Relaxed structures: Rh3Pd

One point defect at a time was put into Rh3Pd: Rh vacancy (site 2 of 2); Pd vacancy. The perfect cell has 32 atoms. Its lattice was held, and the atoms relaxed.

A neutral Rh vacancy (site 2 of 2) in Rh3Pd (I4/mmm), 32-atom cell, relaxed in r2SCAN (VASP):
{"group": "P-4m2", "cell": {"a": 7.654, "c": 7.672}, "sites": [["Pd", "4j", 0, 0.2498, 0.2511], ["Pd", "4k", 0.2567, 0.5, 0.7569], ["Rh", "1a", 0, 0, 0], ["Rh", "1c", 0.5, 0.5, 0.5], ["Rh", "1d", 0, 0, 0.5], ["Rh", "2g", 0, 0.5, 0.5012], ["Rh", "2g", 0, 0.5, 0.9998], ["Rh", "4h", 0.2496, 0.2496, 0], ["Rh", "4i", 0.2515, 0.2515, 0.5], ["Rh", "4j", 0, 0.2518, 0.7495], ["Rh", "4k", 0.2484, 0.5, 0.2491]]}

A neutral Rh vacancy (site 2 of 2) in Rh3Pd (I4/mmm), 32-atom cell, relaxed in PBEsol (VASP):
{"group": "P-4m2", "cell": {"a": 7.597, "c": 7.617}, "sites": [["Pd", "4j", 0, 0.2498, 0.2506], ["Pd", "4k", 0.256, 0.5, 0.7561], ["Rh", "1a", 0, 0, 0], ["Rh", "1c", 0.5, 0.5, 0.5], ["Rh", "1d", 0, 0, 0.5], ["Rh", "2g", 0, 0.5, 0.5007], ["Rh", "2g", 0, 0.5, 0.9996], ["Rh", "4h", 0.2501, 0.2501, 0], ["Rh", "4i", 0.2512, 0.2512, 0.5], ["Rh", "4j", 0, 0.2515, 0.7496], ["Rh", "4k", 0.2486, 0.5, 0.249]]}

A neutral Pd vacancy in Rh3Pd (I4/mmm), 32-atom cell, relaxed in r2SCAN (VASP):
{"group": "P4/mmm", "cell": {"a": 7.654, "c": 7.672}, "sites": [["Pd", "1d", 0.5, 0.5, 0.5], ["Pd", "2e", 0, 0.5, 0.5], ["Pd", "4j", 0.2489, 0.2489, 0], ["Rh", "1a", 0, 0, 0], ["Rh", "1c", 0.5, 0.5, 0], ["Rh", "2f", 0, 0.5, 0], ["Rh", "4k", 0.2456, 0.2456, 0.5], ["Rh", "8s", 0, 0.2449, 0.2547], ["Rh", "8t", 0.2502, 0.5, 0.2504]]}

A neutral Pd vacancy in Rh3Pd (I4/mmm), 32-atom cell, relaxed in PBEsol (VASP):
{"group": "P4/mmm", "cell": {"a": 7.597, "c": 7.617}, "sites": [["Pd", "1d", 0.5, 0.5, 0.5], ["Pd", "2e", 0, 0.5, 0.5], ["Pd", "4j", 0.249, 0.249, 0], ["Rh", "1a", 0, 0, 0], ["Rh", "1c", 0.5, 0.5, 0], ["Rh", "2f", 0, 0.5, 0], ["Rh", "4k", 0.2464, 0.2464, 0.5], ["Rh", "8s", 0, 0.2452, 0.2545], ["Rh", "8t", 0.25, 0.5, 0.2501]]}
